Computed properties of Fe3In (Pm-3m)

Fe3In was built from Pt3Ga (Pm-3m) by replacing Ga by In, then replacing Pt by Fe.

The geometry is from PBE (VASP, 450 eV cutoff) under symmetry constraints. Values from the machine-learned potential PET-OMat-S, rSCAN (VASP) and PBEsol (GPAW) follow a separate relaxation.

Computing times, on virtual CPUs of a shared server
Method | k-points | One run
PBE (VASP) | 9×9×9 | not given
PBEsol (GPAW) | 9×9×9 | 97 s on 2 CPUs
rSCAN (VASP) | 9×9×9 | not given
PET-OMat-S | n/a | under 1 s on 1 CPU
One run is the wall time to compute the 4-atom cell from scratch, at fixed geometry with those k-points, plus any analysis of its bands, orbitals and charges, which differs between methods.

The density of states is a broadened average over interpolated bands, and can be 20% or more from the value at the Fermi level itself. Bulk Fe3In was computed with parallel spins. At its relaxed geometry under PBE, the lower of two antiparallel starts ends about 135 meV per magnetic atom higher, and no other order was tried.

data_Fe3In
_symmetry_space_group_name_H-M 'Pm-3m'
_symmetry_Int_Tables_number 221
_cell_length_a 3.811
_cell_length_b 3.811
_cell_length_c 3.811
_cell_angle_alpha 90
_cell_angle_beta 90
_cell_angle_gamma 90
loop_
_atom_site_label
_atom_site_fract_x
_atom_site_fract_y
_atom_site_fract_z
In1 0 0 0
Fe1 0 0.5 0.5

Formation energy (eV/atom): PBE gives 0.161, PET-OMat-S gives 0.168, rSCAN gives 0.139, PBEsol gives 0.137
Spin moment per atom (μB): PBE gives 1.76, rSCAN gives 1.91, PBEsol gives 1.75
Volume per atom (Å³): PBE gives 13.83, PET-OMat-S gives 13.85, rSCAN gives 13.81, PBEsol gives 13.26
Bulk modulus (GPa): PBE gives 148, PET-OMat-S gives 124
Density of states at E_F (states/eV per atom): PBE gives 0.52, rSCAN gives 0.57, PBEsol gives 0.48
Shear modulus (GPa): PBE gives 57, PET-OMat-S gives 54
Highest phonon at Γ (cm⁻¹): PBE gives 257, PET-OMat-S gives 248, PBEsol gives 273

It has no band gap in PBE, and the states at the Fermi level are mainly Fe d.

At 0 K, PBE finds no imaginary vibration at the zone centre. In PBE it is unstable against its elements.